Computed properties of NbWZr2N4 (P2/m)

NbWZr2N4 was modelled from NbWMo2N4 (P2/m; itself made from MoN by substitution) by replacing Mo by Zr.

VASP relaxed the cell in PBE, with PBE PAW potentials (N, Zr_sv, Nb_sv, W_sv), a 520 eV cutoff, Gaussian smearing of 0.1 eV. A copy was also relaxed with the machine-learned potential PET-OMAD-S.

Computing times, on virtual CPUs of a shared server
Method | k-points | One run
PBE (VASP) | 7×12×6 | 3 min on 2 CPUs
PET-OMAD-S | n/a | under 1 s on 1 CPU
One run is the wall time to compute the 8-atom cell from scratch, at fixed geometry with those k-points, plus any analysis of its bands, orbitals and charges, which differs between methods.

A machine-learned potential finds that this structure, once disturbed, distorts and gains at least 7 meV per atom. The density of states is a broadened average over interpolated bands, and can be 20% or more from the value at the Fermi level itself.

Property | Method and value
Formation energy (eV/atom) | PBE gives −0.989, PET-OMAD-S gives −1.160
Volume per atom (Å³) | PBE gives 11.45, PET-OMAD-S gives 11.15
Bulk modulus (GPa) | PET-OMAD-S gives 276
Density of states at E_F (states/eV per atom) | PBE gives 0.30

It has no band gap in PBE, and the states at the Fermi level are mainly Zr d, W d and Nb d.

At 0 K, PET-OMAD-S finds it unstable, with imaginary vibration in a supercell of 32 atoms (down to 96i cm⁻¹).

The crystal is monoclinic (P2/m). Its primitive cell in extended XYZ format, in Å:
8
Lattice="0 5.2183 0.0002 2.9895 0 0 0 -0.014 -5.871" pbc="T T T"
N 0 1.795 -1.442
N 1.495 0.937 -4.422
N 1.495 4.267 -1.449
N 0 3.41 -4.429
Nb 1.495 2.602 -2.935
Zr 0 0 0
Zr 0 -0.007 -2.935
W 1.495 2.609 0